Relaxed structures: BeBr2

A uniaxial stress strained BeBr2 along [001]. Positive strain is tensile. The atoms and the rest of the lattice relaxed, so that the only stress is the imposed one.

BeBr2 (Ibam), relaxed in LDA (Quantum ESPRESSO):
{"group": "Ibam", "cell": {"a": 5.332, "b": 10.009, "c": 5.425}, "sites": [["Be", "4a", 0, 0, 0.25], ["Br", "8j", 0.2235, 0.1193, 0]]}

BeBr2 (Ibam), -1.2% uniaxial strain along [001], relaxed in PBE+D3(BJ) (VASP):
{"group": "Ibam", "cell": {"a": 5.507, "b": 10.475, "c": 5.433}, "sites": [["Be", "4a", 0, 0, 0.25], ["Br", "8j", 0.2195, 0.1158, 0]]}

BeBr2 (Ibam), -1.2% uniaxial strain along [001], relaxed in LDA (Quantum ESPRESSO):
{"group": "Ibam", "cell": {"a": 5.327, "b": 10.067, "c": 5.36}, "sites": [["Be", "4a", 0, 0, 0.25], ["Br", "8j", 0.2247, 0.1193, 0]]}

BeBr2 (Ibam), -2.4% uniaxial strain along [001], relaxed in PBE+D3(BJ) (VASP):
{"group": "Ibam", "cell": {"a": 5.512, "b": 10.528, "c": 5.367}, "sites": [["Be", "4a", 0, 0, 0.25], ["Br", "8j", 0.2204, 0.1159, 0]]}

BeBr2 (Ibam), -2.4% uniaxial strain along [001], relaxed in LDA (Quantum ESPRESSO):
{"group": "Ibam", "cell": {"a": 5.326, "b": 10.123, "c": 5.295}, "sites": [["Be", "4a", 0, 0, 0.25], ["Br", "8j", 0.2258, 0.1194, 0]]}

BeBr2 (Ibam), -3.6% uniaxial strain along [001], relaxed in PBE+D3(BJ) (VASP):
{"group": "Ibam", "cell": {"a": 5.519, "b": 10.581, "c": 5.301}, "sites": [["Be", "4a", 0, 0, 0.25], ["Br", "8j", 0.2213, 0.116, 0]]}

BeBr2 (Ibam), -3.6% uniaxial strain along [001], relaxed in LDA (Quantum ESPRESSO):
{"group": "Ibam", "cell": {"a": 5.327, "b": 10.177, "c": 5.23}, "sites": [["Be", "4a", 0, 0, 0.25], ["Br", "8j", 0.2269, 0.1195, 0]]}

BeBr2 (Ibam), -3.6% uniaxial strain along [001], other dimensions held, relaxed in PBE+D3(BJ) (VASP):
{"group": "Ibam", "cell": {"a": 5.505, "b": 10.423, "c": 5.301}, "sites": [["Be", "4a", 0, 0, 0.25], ["Br", "8j", 0.2222, 0.1173, 0]]}

BeBr2 (Ibam), -3.6% uniaxial strain along [001], other dimensions held, relaxed in LDA (Quantum ESPRESSO):
{"group": "Ibam", "cell": {"a": 5.333, "b": 10.012, "c": 5.23}, "sites": [["Be", "4a", 0, 0, 0.25], ["Br", "8j", 0.2273, 0.1209, 0]]}
